Relaxed structures: LaRhAs

Superlattices of LaRhAs and YRhAs were built with (001) interfaces. Each has n planes of La and then n of Y, and n was varied. Each stands free: its atoms and lattice relaxed, so the two kinds of layer share one in-plane lattice. The two pure crystals are given unstrained, in the same structure.

LaRhAs (I41md), relaxed in vdW-DF2 (SIESTA):
{"group": "I4_1md", "cell": {"a": 4.308, "c": 15.819}, "sites": [["As", "4a", 0, 0, 0.5005], ["La", "4a", 0, 0, 0.0828], ["Rh", "4a", 0, 0, 0.6627]]}

LaYRh2As2 (Imm2), 1 + 1 superlattice, relaxed in PBEsol (VASP):
{"group": "Imm2", "cell": {"a": 4.045, "b": 4.049, "c": 14.971}, "sites": [["As", "2a", 0, 0, 0.4969], ["As", "2b", 0, 0.5, 0.7513], ["La", "2b", 0, 0.5, 0.1672], ["Rh", "2a", 0, 0, 0.338], ["Rh", "2b", 0, 0.5, 0.5859], ["Y", "2a", 0, 0, 0.9188]]}

LaYRh2As2 (Imm2), 1 + 1 superlattice, relaxed in vdW-DF2 (SIESTA):
{"group": "Imm2", "cell": {"a": 4.175, "b": 4.187, "c": 15.955}, "sites": [["As", "2a", 0, 0, 0.5036], ["As", "2b", 0, 0.5, 0.7482], ["La", "2b", 0, 0.5, 0.3347], ["Rh", "2a", 0, 0, 0.6592], ["Rh", "2b", 0, 0.5, 0.9116], ["Y", "2a", 0, 0, 0.0845]]}

LaYRh2As2 (Pmm2), 2 + 2 superlattice, relaxed in PBEsol (VASP):
{"group": "Pmm2", "cell": {"a": 4.052, "b": 4.064, "c": 14.897}, "sites": [["As", "1a", 0, 0, 0.495], ["As", "1b", 0, 0.5, 0.7516], ["As", "1c", 0.5, 0, 0.2489], ["As", "1d", 0.5, 0.5, 0.0062], ["La", "1c", 0.5, 0, 0.8347], ["La", "1d", 0.5, 0.5, 0.5816], ["Rh", "1a", 0, 0, 0.6603], ["Rh", "1b", 0, 0.5, 0.9172], ["Rh", "1c", 0.5, 0, 0.4085], ["Rh", "1d", 0.5, 0.5, 0.1667], ["Y", "1a", 0, 0, 0.083], ["Y", "1b", 0, 0.5, 0.3302]]}

LaYRh2As2 (Pmm2), 2 + 2 superlattice, relaxed in vdW-DF2 (SIESTA):
{"group": "Pmm2", "cell": {"a": 4.19, "b": 4.194, "c": 15.877}, "sites": [["As", "1a", 0, 0, 0.4947], ["As", "1b", 0, 0.5, 0.752], ["As", "1c", 0.5, 0, 0.2497], ["As", "1d", 0.5, 0.5, 0.0072], ["La", "1c", 0.5, 0, 0.8362], ["La", "1d", 0.5, 0.5, 0.5834], ["Rh", "1a", 0, 0, 0.6576], ["Rh", "1b", 0, 0.5, 0.9157], ["Rh", "1c", 0.5, 0, 0.406], ["Rh", "1d", 0.5, 0.5, 0.1644], ["Y", "1a", 0, 0, 0.0846], ["Y", "1b", 0, 0.5, 0.3321]]}

YRhAs (I41md), relaxed in PBEsol (VASP):
{"group": "I4_1md", "cell": {"a": 3.94, "c": 15.027}, "sites": [["As", "4a", 0, 0, 0.5023], ["Rh", "4a", 0, 0, 0.6621], ["Y", "4a", 0, 0, 0.0815]]}

YRhAs (I41md), relaxed in vdW-DF2 (SIESTA):
{"group": "I4_1md", "cell": {"a": 4.053, "c": 16.036}, "sites": [["As", "4a", 0, 0, 0.5029], ["Rh", "4a", 0, 0, 0.6598], ["Y", "4a", 0, 0, 0.0832]]}
